Triclinic Mg4Zn2Te3S3 from first principles

Mg4Zn2Te3S3 was derived from Mg2HgTe3 (Cc) by replacing 50% of the Te by S in an ordered pattern, then replacing Hg by Zn.

How was it computed?
The DFT code relaxed the cell in r2SCAN, with the DFT code's soft PAW datasets, plane waves to 500 eV, Gaussian smearing of 0.02 eV. That geometry also served for the hybrid HSE06. A copy was also relaxed with PBEsol.

Computing times, on virtual CPUs of a shared Intel Xeon server
Method | k-points | One run
r2SCAN | 4×5×4 | 3.2 min on 4 CPUs
PBEsol | 4×5×4 | 4.4 min on 2 CPUs
r2SCAN+D3(BJ)-ATM | 4×5×4 | 2.8 min on 2 CPUs
HSE06 | 3×3×2 | 1.8 min on 2 CPUs
One run is the wall time to compute the 12-atom cell from scratch, at fixed geometry with those k-points, plus any analysis of its bands, orbitals and charges, which differs between methods.

Spin-orbit coupling is left out of the properties listed below, though the crystal holds Te. The formation energy's elemental references include the S8 molecule.

What does the calculation predict?
Band gap (eV): r2SCAN gives 2.40, HSE06 gives 2.74, PBEsol gives 1.76
Formation energy (eV/atom): r2SCAN gives −1.103, PBEsol gives −0.897
Volume per atom (Å³): r2SCAN gives 26.29, PBEsol gives 25.88
Mean static permittivity: r2SCAN gives 8.2, PBEsol gives 8.9

In r2SCAN the gap is direct; the valence edge is mainly Te p.

What is known of its stability?
At 0 K, r2SCAN finds no imaginary vibration at the zone centre.

Where are the atoms?
The crystal is triclinic (P1). Its primitive cell in POSCAR format:
Mg4Zn2Te3S3
1.0
3.6866 -6.3399 0.019
3.6424 6.3146 0.0456
-2.4078 0.0229 6.7816
Mg S Te Zn
4 3 3 2
Direct
0.9236 0.1272 0.0222
0.1136 0.9477 0.5148
0.7112 0.2557 0.4778
0.2978 0.7539 0.0251
0.3117 0.4506 0.1326
0.4602 0.3045 0.6352
0.6169 0.1404 0.1166
0.1375 0.6122 0.6205
0.9508 0.7801 0.1117
0.7726 0.9533 0.6163
0.5621 0.3989 0.9907
0.4188 0.5523 0.4838